Relaxed structures: Ti5Pt

A uniaxial stress strained Ti5Pt along [010]. Positive strain is tensile. Indices refer to the conventional cell of the ordered crystal (Cmmm). On the cubic axes of the simpler crystal in which Ti and Pt aren't told apart, [010] is of the type <110>. The atoms and the rest of the lattice relaxed, so that the only stress is the imposed one.

Ti5Pt (Cmmm), relaxed in PBEsol (VASP):
{"group": "Cmmm", "cell": {"a": 4.309, "b": 13.521, "c": 3.268}, "sites": [["Pt", "2c", 0, 0.5, 0.5], ["Ti", "2a", 0, 0, 0], ["Ti", "4i", 0, 0.3415, 0], ["Ti", "4j", 0, 0.1763, 0.5]]}

Ti5Pt (Cmmm), +1% uniaxial strain along [010], relaxed in r2SCAN (VASP):
{"group": "Cmmm", "cell": {"a": 4.364, "b": 13.906, "c": 3.26}, "sites": [["Pt", "2c", 0, 0.5, 0.5], ["Ti", "2a", 0, 0, 0], ["Ti", "4i", 0, 0.3431, 0], ["Ti", "4j", 0, 0.1778, 0.5]]}

Ti5Pt (Cmmm), +1% uniaxial strain along [010], relaxed in PBEsol (VASP):
{"group": "Cmmm", "cell": {"a": 4.323, "b": 13.656, "c": 3.233}, "sites": [["Pt", "2c", 0, 0.5, 0.5], ["Ti", "2a", 0, 0, 0], ["Ti", "4i", 0, 0.3418, 0], ["Ti", "4j", 0, 0.1763, 0.5]]}

Ti5Pt (Cmmm), +2% uniaxial strain along [010], relaxed in r2SCAN (VASP):
{"group": "Cmmm", "cell": {"a": 4.364, "b": 14.043, "c": 3.243}, "sites": [["Pt", "2c", 0, 0.5, 0.5], ["Ti", "2a", 0, 0, 0], ["Ti", "4i", 0, 0.3435, 0], ["Ti", "4j", 0, 0.178, 0.5]]}

Ti5Pt (Cmmm), +2% uniaxial strain along [010], relaxed in PBEsol (VASP):
{"group": "Cmmm", "cell": {"a": 4.328, "b": 13.791, "c": 3.209}, "sites": [["Pt", "2c", 0, 0.5, 0.5], ["Ti", "2a", 0, 0, 0], ["Ti", "4i", 0, 0.3421, 0], ["Ti", "4j", 0, 0.1764, 0.5]]}

Ti5Pt (Cmmm), +3% uniaxial strain along [010], relaxed in r2SCAN (VASP):
{"group": "Cmmm", "cell": {"a": 4.364, "b": 14.181, "c": 3.226}, "sites": [["Pt", "2c", 0, 0.5, 0.5], ["Ti", "2a", 0, 0, 0], ["Ti", "4i", 0, 0.3439, 0], ["Ti", "4j", 0, 0.1782, 0.5]]}

Ti5Pt (Cmmm), +3% uniaxial strain along [010], relaxed in PBEsol (VASP):
{"group": "Cmmm", "cell": {"a": 4.33, "b": 13.927, "c": 3.189}, "sites": [["Pt", "2c", 0, 0.5, 0.5], ["Ti", "2a", 0, 0, 0], ["Ti", "4i", 0, 0.3424, 0], ["Ti", "4j", 0, 0.1764, 0.5]]}

Ti5Pt (Cmmm), +3% uniaxial strain along [010], other dimensions held, relaxed in r2SCAN (VASP):
{"group": "Cmmm", "cell": {"a": 4.364, "b": 14.181, "c": 3.28}, "sites": [["Pt", "2c", 0, 0.5, 0.5], ["Ti", "2a", 0, 0, 0], ["Ti", "4i", 0, 0.3444, 0], ["Ti", "4j", 0, 0.1787, 0.5]]}

Ti5Pt (Cmmm), +3% uniaxial strain along [010], other dimensions held, relaxed in PBEsol (VASP):
{"group": "Cmmm", "cell": {"a": 4.309, "b": 13.927, "c": 3.268}, "sites": [["Pt", "2c", 0, 0.5, 0.5], ["Ti", "2a", 0, 0, 0], ["Ti", "4i", 0, 0.3432, 0], ["Ti", "4j", 0, 0.1773, 0.5]]}
